Relaxed structures: CaMgNF

In CaMgNF, every F atom was replaced by H or Cl. Each began in the structure of CaMgNF, and the atoms and the lattice relaxed within its symmetry.

CaMgNF (I-4m2), unstable to distortion according to a learned potential, relaxed in PBE (GPAW):
{"group": "I-4m2", "cell": {"a": 4.649, "c": 10.146}, "sites": [["Ca", "4e", 0, 0, 0.2306], ["F", "2b", 0, 0, 0.5], ["F", "2c", 0, 0.5, 0.25], ["Mg", "4f", 0, 0.5, 0.5394], ["N", "2a", 0, 0, 0], ["N", "2d", 0, 0.5, 0.75]]}

CaMgNF (I-4m2), unstable to distortion according to a learned potential, relaxed in WC (SIESTA):
{"group": "I-4m2", "cell": {"a": 4.627, "c": 9.995}, "sites": [["Ca", "4e", 0, 0, 0.2322], ["F", "2b", 0, 0, 0.5], ["F", "2c", 0, 0.5, 0.25], ["Mg", "4f", 0, 0.5, 0.5356], ["N", "2a", 0, 0, 0], ["N", "2d", 0, 0.5, 0.75]]}

CaMgNH (I-4m2), unstable to distortion according to a learned potential, relaxed in PBE (GPAW):
{"group": "I-4m2", "cell": {"a": 4.665, "c": 9.963}, "sites": [["Ca", "4e", 0, 0, 0.2334], ["H", "2b", 0, 0, 0.5], ["H", "2c", 0, 0.5, 0.25], ["Mg", "4f", 0, 0.5, 0.5354], ["N", "2a", 0, 0, 0], ["N", "2d", 0, 0.5, 0.75]]}

CaMgNH (I-4m2), unstable to distortion according to a learned potential, relaxed in WC (SIESTA):
{"group": "I-4m2", "cell": {"a": 4.632, "c": 9.856}, "sites": [["Ca", "4e", 0, 0, 0.2337], ["H", "2b", 0, 0, 0.5], ["H", "2c", 0, 0.5, 0.25], ["Mg", "4f", 0, 0.5, 0.5323], ["N", "2a", 0, 0, 0], ["N", "2d", 0, 0.5, 0.75]]}

CaMgNCl (I-4m2), unstable to distortion according to a learned potential, relaxed in PBE (GPAW):
{"group": "I-4m2", "cell": {"a": 5.153, "c": 10.58}, "sites": [["Ca", "4e", 0, 0, 0.2144], ["Cl", "2b", 0, 0, 0.5], ["Cl", "2c", 0, 0.5, 0.25], ["Mg", "4f", 0, 0.5, 0.5546], ["N", "2a", 0, 0, 0], ["N", "2d", 0, 0.5, 0.75]]}

CaMgNCl (I-4m2), unstable to distortion according to a learned potential, relaxed in WC (SIESTA):
{"group": "I-4m2", "cell": {"a": 5.098, "c": 10.422}, "sites": [["Ca", "4e", 0, 0, 0.2157], ["Cl", "2b", 0, 0, 0.5], ["Cl", "2c", 0, 0.5, 0.25], ["Mg", "4f", 0, 0.5, 0.5505], ["N", "2a", 0, 0, 0], ["N", "2d", 0, 0.5, 0.75]]}

CaMgNH (I-4m2), held on the lattice of CaMgNF, relaxed in r2SCAN (VASP):
{"group": "I-4m2", "cell": {"a": 4.624, "c": 10.026}, "sites": [["Ca", "4e", 0, 0, 0.232], ["H", "2b", 0, 0, 0.5], ["H", "2c", 0, 0.5, 0.25], ["Mg", "4f", 0, 0.5, 0.5373], ["N", "2a", 0, 0, 0], ["N", "2d", 0, 0.5, 0.75]]}

CaMgNH (I-4m2), held on the lattice of CaMgNF, relaxed in PBE (GPAW):
{"group": "I-4m2", "cell": {"a": 4.649, "c": 10.145}, "sites": [["Ca", "4e", 0, 0, 0.2306], ["H", "2b", 0, 0, 0.5], ["H", "2c", 0, 0.5, 0.25], ["Mg", "4f", 0, 0.5, 0.5372], ["N", "2a", 0, 0, 0], ["N", "2d", 0, 0.5, 0.75]]}

CaMgNH (I-4m2), held on the lattice of CaMgNF, relaxed in WC (SIESTA):
{"group": "I-4m2", "cell": {"a": 4.627, "c": 9.995}, "sites": [["Ca", "4e", 0, 0, 0.2316], ["H", "2b", 0, 0, 0.5], ["H", "2c", 0, 0.5, 0.25], ["Mg", "4f", 0, 0.5, 0.5338], ["N", "2a", 0, 0, 0], ["N", "2d", 0, 0.5, 0.75]]}
